Computed properties of MoGeTi (I4mm)

MoGeTi was derived from MoGeSi (I4mm; itself made from WSi2 by substitution) by replacing Si by Ti.

How was it computed?
Structure relaxed by r2SCAN in our DFT code. Relaxed separately: PBEsol (our DFT code).

Computing times, on virtual CPUs of a shared Intel Xeon (Granite Rapids) server
Method | k-points | One run
r2SCAN (our DFT code) | 13×13×13 | 2.9 min on 1 CPU
r2SCAN (VASP) | 13×13×13 | not given
PBEsol (our DFT code) | 13×13×13 | 61 s on 1 CPU
r2SCAN+D3(BJ) (our DFT code) | 13×13×13 | 1.9 min on 2 CPUs
One run is the wall time to compute the 3-atom cell from scratch, at fixed geometry with those k-points, plus any analysis of its bands, orbitals and charges, which differs between methods.

The plasma energy is the unscreened one, from the bands' slopes on the Fermi surface, which was sampled on a fine grid of its own, and not on the k-mesh. It is not the plasmon's energy, which is shifted by transitions between bands. Among metals that have been measured, Drude fits to optical data mostly come within 10% of such values for simple and noble metals. They are up to about 40% lower for transition metals and their compounds, and lower still for strongly correlated ones. The mean over directions is a root mean square. The product ρλ of resistivity and mean free path follows from the Fermi surface alone, which was sampled on a fine grid of its own, and not on the k-mesh. It assumes one mean free path λ for all electrons, and gives neither ρ nor λ by itself. The smaller it is, the less resistivity a thin film's or wire's surfaces add. As a guide to real films it is rough: among metals that have been measured, fits to resistivity against thickness match it for some, and are larger for most, at times tenfold. The mean over directions is a harmonic one.

Where are the atoms?
The crystal is tetragonal, I4mm (No. 107), with a = 3.323 Å, c = 8.368 Å. Its sites are Ti 2a (0, 0, 0.335); Ge 2a (0, 0, 0.663); Mo 2a (0, 0, 0.002).

What does the calculation predict?
Formation energy (eV/atom): r2SCAN gives −0.396, PBEsol gives −0.429
Volume per atom (Å³): r2SCAN gives 15.40, PBEsol gives 15.09
Drude plasma energy (mean over directions), in eV: r2SCAN gives 2.08, PBEsol gives 2.54
Resistivity times mean free path, ρλ (mean over directions), in 10⁻¹⁶ Ω m²: r2SCAN gives 37.2, PBEsol gives 25.5

It has no band gap in r2SCAN, and the states at the Fermi level are mainly Mo d and Ti d.

What is known of its stability?
At 0 K, the machine-learned potential PET-MAD-S 1.6 finds no imaginary vibration in a supercell of 24 atoms.